Relaxed structures: WMoTe4

In a sheet of WMoTe4, a fraction x of the Te atoms was replaced by Se. Every composition used one cell of 12 atoms with 8 of these sites, and the atoms and the in-plane lattice relaxed.

A sheet of W2Mo2Te5Se3, relaxed in PBEsol (VASP):
12
Lattice="3.4089 5.9001 0 -6.8074 -0.006 0 0 0 16.52" pbc="T T F"
Te -1.706 0.487 6.407
Te -0.002 3.45 6.407
Te -3.397 3.441 6.462
Se -5.101 0.485 6.68
W -5.132 2.432 8.279
W -1.671 2.437 8.289
Mo -3.397 5.439 8.278
Mo 0.003 5.41 8.278
Se -1.704 0.485 9.885
Se 0.007 3.446 9.886
Te -3.405 3.445 10.108
Te -5.101 0.479 10.159

A sheet of WMoTe2Se2, relaxed in PBEsol (VASP):
12
Lattice="3.3805 5.8551 0 -6.739 -0.0127 0 0 0 16.4818" pbc="T T F"
Te -5.055 0.475 6.36
Te -3.368 3.414 6.359
Se -1.681 0.483 6.633
Se 0.009 3.411 6.634
W -5.05 2.424 8.246
W -1.681 2.43 8.236
Mo -3.359 5.36 8.243
Mo 0.011 5.366 8.239
Se -5.051 0.477 9.849
Se -3.36 3.405 9.848
Te -1.685 0.481 10.121
Te 0.002 3.421 10.122

A sheet of WMoTeSe3, relaxed in PBEsol (VASP):
12
Lattice="3.3229 5.7514 0 -6.6458 0 0 0 0 16.4052" pbc="T T F"
Te -3.323 3.367 6.312
Se -4.986 0.474 6.542
Se -1.66 0.474 6.542
Se 0 3.359 6.583
W -4.984 2.37 8.203
W -1.661 2.37 8.203
Mo -3.323 5.298 8.203
Mo 0 5.298 8.202
Se -3.323 3.359 9.822
Se -4.983 0.474 9.863
Se -1.663 0.474 9.863
Te 0 3.367 10.093
